Monoclinic ScTiAu2 from first principles

ScTiAu2 was modelled from TiAu (Pmma) by making a 2 + 2 superlattice of Ti and Sc (100) planes.

The DFT code relaxed the cell in PBEsol, with the DFT code's soft PAW datasets, plane waves to 420 eV, Gaussian smearing of 0.1 eV. A copy was also relaxed with the machine-learned potential SevenNet-l3i5 and r2SCAN.

Computing times, on virtual CPUs of a shared AMD EPYC server
Method | k-points | One run
PBEsol | 13×8×4 | 75 s on 2 CPUs
r2SCAN | 13×8×4 | 78 s on 2 CPUs
SevenNet-l3i5 | n/a | under 1 s on 1 CPU
PBEsol+DMFT (w2dynamics) | 12×8×4 | not given
One run is the wall time to compute the 8-atom cell from scratch, at fixed geometry with those k-points, plus any analysis of its bands, orbitals and charges, which differs between methods. DMFT's k-points and times are for primitive cells, which can have fewer atoms, and one run covers its bands and all the iterations of its loop.

The density of states is a broadened average over interpolated bands, and can be 20% or more from the value at the Fermi level itself. Bulk ScTiAu2 (2 + 2 superlattice) was computed with parallel spins. At its relaxed geometry under PBEsol, one antiparallel start ends within 15 meV per magnetic atom, so the true order is left open.

The crystal is monoclinic, P2/m (No. 10), with a = 4.653 Å, b = 3.169 Å, c = 9.570 Å, β = 92.7°. Its sites are Sc 2m (0.256, 0, 0.614); Ti 2m (0.208, 0, 0.101); Au 2n (0.242, 1/2, 0.339), 2n (0.704, 1/2, 0.139).

At 0 K, PBEsol finds no imaginary vibration at the zone centre, though SevenNet-l3i5 finds it unstable, with imaginary vibration in a supercell of 64 atoms (down to 33i cm⁻¹).

Property | PBEsol | SevenNet-l3i5 | r2SCAN
Formation energy (eV/atom) | −0.613 | −0.610 | −0.658
Spin moment per atom (μB) | 0.21 | n/a | 0.26
Volume per atom (Å³) | 17.62 | 18.55 | 18.08
Bulk modulus (GPa) | 129 | 113 | 127
Density of states within 0.4 eV of E_F (states/eV per atom) | 0.88 | n/a | 0.70
Shear modulus (GPa) | 30 | 25 | 28
Debye temperature from elasticity (K) | 211 | 192 | 203

It has no band gap in PBEsol, and the states at the Fermi level are mainly Ti d and Sc d. Dynamical mean-field theory (PBEsol+DMFT in w2dynamics; U = 3.7 eV and J = 0.57 eV on Ti d) describes the paramagnet at 600 K. Such results depend on U and J. The paramagnet is a metal whose quasiparticles are damped, so its mass enhancement is rough. It has a mass enhancement of 1.4 and no large unscreened d moment.